Relaxed structures: SnGe14C

One point defect at a time was put into SnGe14C: C vacancy; Sn vacancy. The perfect cell has 64 atoms. Its lattice was held, and the atoms relaxed.

SnGe14C (P3m1), relaxed in r2SCAN:
{"group": "P3m1", "cell": {"a": 3.966, "c": 26.081}, "sites": [["C", "1a", 0, 0, 0.0481], ["Ge", "1a", 0, 0, 0.1967], ["Ge", "1a", 0, 0, 0.2907], ["Ge", "1a", 0, 0, 0.4498], ["Ge", "1a", 0, 0, 0.5437], ["Ge", "1a", 0, 0, 0.703], ["Ge", "1a", 0, 0, 0.796], ["Ge", "1a", 0, 0, 0.9721], ["Ge", "1b", "1/3", "2/3", 0.3228], ["Ge", "1b", "1/3", "2/3", 0.4177], ["Ge", "1b", "1/3", "2/3", 0.9395], ["Ge", "1c", "2/3", "1/3", 0.0698], ["Ge", "1c", "2/3", "1/3", 0.1649], ["Ge", "1c", "2/3", "1/3", 0.5759], ["Ge", "1c", "2/3", "1/3", 0.6706], ["Sn", "1b", "1/3", "2/3", 0.8387]]}

SnGe14C (P3m1), relaxed in PBEsol:
{"group": "P3m1", "cell": {"a": 3.959, "c": 26.08}, "sites": [["C", "1a", 0, 0, 0.9515], ["Ge", "1a", 0, 0, 0.0274], ["Ge", "1a", 0, 0, 0.204], ["Ge", "1a", 0, 0, 0.297], ["Ge", "1a", 0, 0, 0.4565], ["Ge", "1a", 0, 0, 0.5503], ["Ge", "1a", 0, 0, 0.7096], ["Ge", "1a", 0, 0, 0.8035], ["Ge", "1b", "1/3", "2/3", 0.06], ["Ge", "1b", "1/3", "2/3", 0.5826], ["Ge", "1b", "1/3", "2/3", 0.6773], ["Ge", "1c", "2/3", "1/3", 0.3294], ["Ge", "1c", "2/3", "1/3", 0.4241], ["Ge", "1c", "2/3", "1/3", 0.8355], ["Ge", "1c", "2/3", "1/3", 0.9306], ["Sn", "1b", "1/3", "2/3", 0.1607]]}

A neutral C vacancy in SnGe14C (P3m1), 64-atom cell, relaxed in r2SCAN:
{"group": "P3m1", "cell": {"a": 7.932, "c": 26.081}, "sites": [["C", "3d", 0.5196, 0.0392, 0.9541], ["Ge", "1a", 0, 0, 0.0084], ["Ge", "1a", 0, 0, 0.2032], ["Ge", "1a", 0, 0, 0.2964], ["Ge", "1a", 0, 0, 0.4557], ["Ge", "1a", 0, 0, 0.5499], ["Ge", "1a", 0, 0, 0.7137], ["Ge", "1a", 0, 0, 0.8099], ["Ge", "1b", "1/3", "2/3", 0.3303], ["Ge", "1b", "1/3", "2/3", 0.4249], ["Ge", "1b", "1/3", "2/3", 0.8385], ["Ge", "1b", "1/3", "2/3", 0.9359], ["Ge", "1c", "2/3", "1/3", 0.0659], ["Ge", "1c", "2/3", "1/3", 0.5832], ["Ge", "1c", "2/3", "1/3", 0.6781], ["Ge", "3d", 0.001, 0.5005, 0.7097], ["Ge", "3d", 0.0031, 0.5015, 0.2962], ["Ge", "3d", 0.0041, 0.5021, 0.8036], ["Ge", "3d", 0.008, 0.504, 0.2028], ["Ge", "3d", 0.1599, 0.3199, 0.0548], ["Ge", "3d", 0.1654, 0.3308, 0.6783], ["Ge", "3d", 0.1659, 0.3318, 0.5831], ["Ge", "3d", 0.3339, 0.167, 0.4237], ["Ge", "3d", 0.3343, 0.1671, 0.3284], ["Ge", "3d", 0.3422, 0.1711, 0.8371], ["Ge", "3d", 0.4081, 0.204, 0.9304], ["Ge", "3d", 0.5001, 0.0002, 0.551], ["Ge", "3d", 0.5002, 0.0005, 0.4567], ["Ge", "3d", 0.5033, 0.0065, 0.0294], ["Sn", "1c", "2/3", "1/3", 0.1653], ["Sn", "3d", 0.1646, 0.3291, 0.1572]]}

A neutral C vacancy in SnGe14C (P3m1), 64-atom cell, relaxed in PBEsol:
{"group": "P3m1", "cell": {"a": 7.917, "c": 26.08}, "sites": [["C", "3d", 0.5189, 0.0377, 0.954], ["Ge", "1a", 0, 0, 0.0033], ["Ge", "1a", 0, 0, 0.2034], ["Ge", "1a", 0, 0, 0.2966], ["Ge", "1a", 0, 0, 0.4555], ["Ge", "1a", 0, 0, 0.5497], ["Ge", "1a", 0, 0, 0.7146], ["Ge", "1a", 0, 0, 0.8106], ["Ge", "1b", "1/3", "2/3", 0.3306], ["Ge", "1b", "1/3", "2/3", 0.4252], ["Ge", "1b", "1/3", "2/3", 0.841], ["Ge", "1b", "1/3", "2/3", 0.9389], ["Ge", "1c", "2/3", "1/3", 0.0659], ["Ge", "1c", "2/3", "1/3", 0.584], ["Ge", "1c", "2/3", "1/3", 0.679], ["Ge", "3d", 0.0017, 0.5009, 0.7104], ["Ge", "3d", 0.0041, 0.502, 0.2956], ["Ge", "3d", 0.0061, 0.503, 0.8043], ["Ge", "3d", 0.0105, 0.5052, 0.2021], ["Ge", "3d", 0.1579, 0.3159, 0.0534], ["Ge", "3d", 0.1652, 0.3303, 0.6786], ["Ge", "3d", 0.1658, 0.3315, 0.5835], ["Ge", "3d", 0.3343, 0.1671, 0.4234], ["Ge", "3d", 0.3352, 0.1676, 0.3281], ["Ge", "3d", 0.3428, 0.1714, 0.8376], ["Ge", "3d", 0.4076, 0.2038, 0.931], ["Ge", "3d", 0.5002, 0.0005, 0.5512], ["Ge", "3d", 0.5004, 0.0009, 0.457], ["Ge", "3d", 0.5031, 0.0062, 0.0292], ["Sn", "1c", "2/3", "1/3", 0.1652], ["Sn", "3d", 0.1634, 0.3269, 0.1557]]}

A neutral Sn vacancy in SnGe14C (P3m1), 64-atom cell, relaxed in r2SCAN:
{"group": "P3m1", "cell": {"a": 7.932, "c": 26.081}, "sites": [["C", "1b", "1/3", "2/3", 0.9544], ["C", "3d", 0.3255, 0.1628, 0.9539], ["Ge", "1a", 0, 0, 0.0764], ["Ge", "1a", 0, 0, 0.5809], ["Ge", "1a", 0, 0, 0.6762], ["Ge", "1b", "1/3", "2/3", 0.0304], ["Ge", "1b", "1/3", "2/3", 0.2042], ["Ge", "1b", "1/3", "2/3", 0.2974], ["Ge", "1b", "1/3", "2/3", 0.4555], ["Ge", "1b", "1/3", "2/3", 0.5495], ["Ge", "1b", "1/3", "2/3", 0.7098], ["Ge", "1b", "1/3", "2/3", 0.8042], ["Ge", "1c", "2/3", "1/3", 0.322], ["Ge", "1c", "2/3", "1/3", 0.419], ["Ge", "1c", "2/3", "1/3", 0.8357], ["Ge", "1c", "2/3", "1/3", 0.9316], ["Ge", "3d", 0.0001, 0.5, 0.677], ["Ge", "3d", 0.0001, 0.5, 0.5821], ["Ge", "3d", 0.1637, 0.3273, 0.9317], ["Ge", "3d", 0.1649, 0.3297, 0.3288], ["Ge", "3d", 0.1663, 0.3326, 0.4232], ["Ge", "3d", 0.1664, 0.3328, 0.8362], ["Ge", "3d", 0.2439, 0.1219, 0.1984], ["Ge", "3d", 0.3196, 0.1598, 0.0301], ["Ge", "3d", 0.3272, 0.1636, 0.292], ["Ge", "3d", 0.3328, 0.1664, 0.7093], ["Ge", "3d", 0.333, 0.1665, 0.8036], ["Ge", "3d", 0.3349, 0.1675, 0.5489], ["Ge", "3d", 0.3364, 0.1682, 0.4548], ["Ge", "3d", 0.502, 0.0039, 0.0628], ["Sn", "3d", 0.5083, 0.0166, 0.1646]]}

A neutral Sn vacancy in SnGe14C (P3m1), 64-atom cell, relaxed in PBEsol:
{"group": "P3m1", "cell": {"a": 7.917, "c": 26.08}, "sites": [["C", "1b", "1/3", "2/3", 0.9549], ["C", "3d", 0.3196, 0.1598, 0.9544], ["Ge", "1a", 0, 0, 0.0797], ["Ge", "1a", 0, 0, 0.5809], ["Ge", "1a", 0, 0, 0.6763], ["Ge", "1b", "1/3", "2/3", 0.0308], ["Ge", "1b", "1/3", "2/3", 0.2028], ["Ge", "1b", "1/3", "2/3", 0.2963], ["Ge", "1b", "1/3", "2/3", 0.455], ["Ge", "1b", "1/3", "2/3", 0.549], ["Ge", "1b", "1/3", "2/3", 0.7106], ["Ge", "1b", "1/3", "2/3", 0.8051], ["Ge", "1c", "2/3", "1/3", 0.3208], ["Ge", "1c", "2/3", "1/3", 0.4177], ["Ge", "1c", "2/3", "1/3", 0.837], ["Ge", "1c", "2/3", "1/3", 0.9336], ["Ge", "3d", 0.0002, 0.5001, 0.5822], ["Ge", "3d", 0.0003, 0.5001, 0.6772], ["Ge", "3d", 0.1621, 0.3242, 0.9331], ["Ge", "3d", 0.1644, 0.3287, 0.3277], ["Ge", "3d", 0.1662, 0.3324, 0.4223], ["Ge", "3d", 0.1662, 0.3325, 0.8373], ["Ge", "3d", 0.2363, 0.1182, 0.1964], ["Ge", "3d", 0.3171, 0.1585, 0.0307], ["Ge", "3d", 0.3273, 0.1636, 0.29], ["Ge", "3d", 0.3329, 0.1664, 0.7099], ["Ge", "3d", 0.3331, 0.1665, 0.8042], ["Ge", "3d", 0.3351, 0.1675, 0.5486], ["Ge", "3d", 0.337, 0.1685, 0.4544], ["Ge", "3d", 0.5024, 0.0049, 0.0631], ["Sn", "3d", 0.5122, 0.0244, 0.1647]]}
